Relaxed structures: Mg2Sn2PAs3

In Mg2Sn2PAs3, a fraction x of the Sn atoms was replaced by Pb. Every composition used one cell of 8 atoms with 2 of these sites, and the atoms and the lattice relaxed.

Mg2Sn2PAs3 (C2), relaxed in optB86b-vdW (VASP):
{"group": "C2", "cell": {"a": 13.314, "b": 6.087, "c": 6.038, "beta": 116.73}, "sites": [["As", "2a", 0, 0.2565, 0], ["As", "4c", 0.2498, 0.7597, 0.2432], ["Mg", "4c", 0.1203, 0.0008, 0.8609], ["P", "2b", 0, 0.7523, 0.5], ["Sn", "4c", 0.1245, 0.512, 0.3778]]}

Mg2Sn2PAs3 (C2), relaxed in LAK (VASP):
{"group": "C2", "cell": {"a": 13.413, "b": 6.106, "c": 6.071, "beta": 116.72}, "sites": [["As", "2a", 0, 0.2573, 0], ["As", "4c", 0.2499, 0.7589, 0.2449], ["Mg", "4c", 0.1208, 0.0005, 0.862], ["P", "2b", 0, 0.7526, 0.5], ["Sn", "4c", 0.124, 0.5125, 0.3783]]}

Mg2Sn2PAs3 (C2), relaxed in HSE06 (our DFT code):
{"group": "C2", "cell": {"a": 13.229, "b": 6.063, "c": 6.026, "beta": 116.85}, "sites": [["As", "2a", 0, 0.2606, 0], ["As", "4c", 0.2499, 0.7591, 0.2483], ["Mg", "4c", 0.1209, 0.0009, 0.8625], ["P", "2b", 0, 0.7493, 0.5], ["Sn", "4c", 0.1241, 0.5119, 0.3779]]}

Mg2SnPbPAs3 (P1), relaxed in PBEsol (our DFT code):
8
Lattice="6.7014 -3.0504 0.0323 6.6971 3.0412 0.0356 -2.7198 0.0048 5.3828" pbc="T T T"
Mg 11.402 -0.003 0.812
As 2.734 -1.414 1.317
Pb 7.352 0.065 2.075
P 5.291 1.553 2.746
Sn 3.341 0.075 3.376
As 1.315 1.536 4.132
Mg -0.74 0.01 4.638
As 3.96 -1.504 5.363

Mg2SnPbPAs3 (P1), relaxed in optB86b-vdW (VASP):
8
Lattice="6.7665 -3.0674 0.0449 6.7612 3.0559 0.0488 -2.7358 0.0059 5.4112" pbc="T T T"
Mg 11.513 -0.006 0.841
As 2.777 -1.415 1.313
Pb 7.431 0.063 2.102
P 5.341 1.581 2.776
Sn 3.379 0.077 3.404
As 1.327 1.538 4.181
Mg -0.74 0.01 4.663
As 4.008 -1.533 5.399

Mg2SnPbPAs3 (P1), relaxed in LAK (VASP):
8
Lattice="6.8197 -3.0807 0.0449 6.8146 3.0696 0.048 -2.758 0.0051 5.4508" pbc="T T T"
Mg 11.6 -0.007 0.845
As 2.796 -1.42 1.331
Pb 7.485 0.063 2.115
P 5.378 1.591 2.799
Sn 3.411 0.082 3.427
As 1.342 1.54 4.206
Mg -0.742 0.007 4.7
As 4.038 -1.541 5.431

Mg2Pb2PAs3 (C2), relaxed in PBEsol (our DFT code):
{"group": "C2", "cell": {"a": 13.582, "b": 6.131, "c": 6.056, "beta": 116.19}, "sites": [["As", "2a", 0, 0.2472, 0], ["As", "4c", 0.2499, 0.2605, 0.7683], ["Mg", "4c", 0.1197, 0.0006, 0.8593], ["P", "2b", 0, 0.7608, 0.5], ["Pb", "4c", 0.1252, 0.5118, 0.3773]]}

Mg2Pb2PAs3 (C2), relaxed in optB86b-vdW (VASP):
{"group": "C2", "cell": {"a": 13.725, "b": 6.167, "c": 6.093, "beta": 116.1}, "sites": [["As", "2a", 0, 0.243, 0], ["As", "4c", 0.2498, 0.2607, 0.7725], ["Mg", "4c", 0.1195, 0.0005, 0.8587], ["P", "2b", 0, 0.7649, 0.5], ["Pb", "4c", 0.1254, 0.5117, 0.377]]}

Mg2Pb2PAs3 (C2), relaxed in HSE06 (our DFT code):
{"group": "C2", "cell": {"a": 13.592, "b": 6.133, "c": 6.082, "beta": 116.39}, "sites": [["As", "2a", 0, 0.2491, 0], ["As", "4c", 0.25, 0.2595, 0.7647], ["Mg", "4c", 0.1202, 0.0008, 0.8609], ["P", "2b", 0, 0.76, 0.5], ["Pb", "4c", 0.1248, 0.512, 0.3776]]}
